Crystal record: GdNi10Si2 (Immm)

The starting structure is Materials Project mp-1225143.

VASP relaxed the atoms and the lattice in PBE+U, with PBE PAW potentials (Si, Ni_pv, Gd), a 520 eV cutoff, Gaussian smearing of 0.1 eV, U = 6 eV on Gd f and 6×6×6 k-points along the computed cell's own vectors. The spins are collinear and spin–orbit coupling is left out, so no moment has an orbital part. An atom's moment is the part within a sphere round it, so the atoms' moments needn't add up to the cell's. In a test, a search of spin orders like the one below ended with antiparallel spins for three in four known antiferromagnets, and with parallel ones for seven in eight ferromagnets.

Computing times, on virtual CPUs of a shared Intel Xeon server
Method | k-points | Work | Runs | Total CPU time
PBE+U (VASP) | 6×6×6 | 1 cell of 13 atoms, relaxed | 5 | 28 h
A total includes any relaxation, mostly from another method's geometry, and further runs for band edges, spin states, other properties or references, whose cells and meshes can differ.

The PBE+U formation energy is against the pure elements, each relaxed by the same method, and has no fitted corrections. In a test on known compounds, such values lay typically 0.05 eV per atom from measured enthalpies, and over 0.18 in one case of ten. It doesn't show whether the crystal is stable against other compounds.

Property | Method and value
Net spin moment of the 13-atom cell | PBE+U gives 6.70 μB
Formation energy | PBE+U gives −0.381 eV/atom
Volume | PBE+U gives 12.08 Å³ per atom

In PBE+U the state given has parallel spins, and no gap or one of under 0.1 eV. Its spins started with sizes of 1.5 μB on Ni and 7 μB on Gd. The crystal was first relaxed from a start with the spin of Gd opposed to those of the 3d metals, and two other patterns of signs were then tried at that geometry. The first state is the one given. The nearest other had antiparallel spins that cancel, and lay 2 meV per atom of Gd above it. So small a difference leaves the true order open. The relaxation kept the symmetry of the atoms and their starting spins. Any distortions of under 0.02 Å were then averaged out.

The crystal is orthorhombic (Immm). Its 13-atom cell in JSON:
{"lattice_angstrom": [[-2.3851, 3.992, 4.1227], [2.3851, -3.992, 4.1227], [2.3851, 3.992, -4.1227]], "species": ["Si", "Si", "Ni", "Ni", "Ni", "Ni", "Ni", "Ni", "Ni", "Ni", "Ni", "Ni", "Gd"], "fractional": [[0.247, 0.747, 0.5], [0.753, 0.253, 0.5], [0.6436, 0.6436, 0.0], [0.3564, 0.3564, 0.0], [0.3485, 0.0, 0.3485], [0.6515, 0.0, 0.6515], [0.8052, 0.5, 0.3052], [0.1948, 0.5, 0.6948], [0.5, 0.5, 0.5], [0.5, 0.0, 0.0], [0.0, 0.5, 0.0], [0.0, 0.0, 0.5], [0.0, 0.0, 0.0]]}

Spin moments in μB, in the same order of atoms:
PBE+U: 0.00 0.00 −0.06 −0.06 −0.05 −0.05 −0.05 −0.05 −0.05 −0.05 −0.05 −0.05 6.89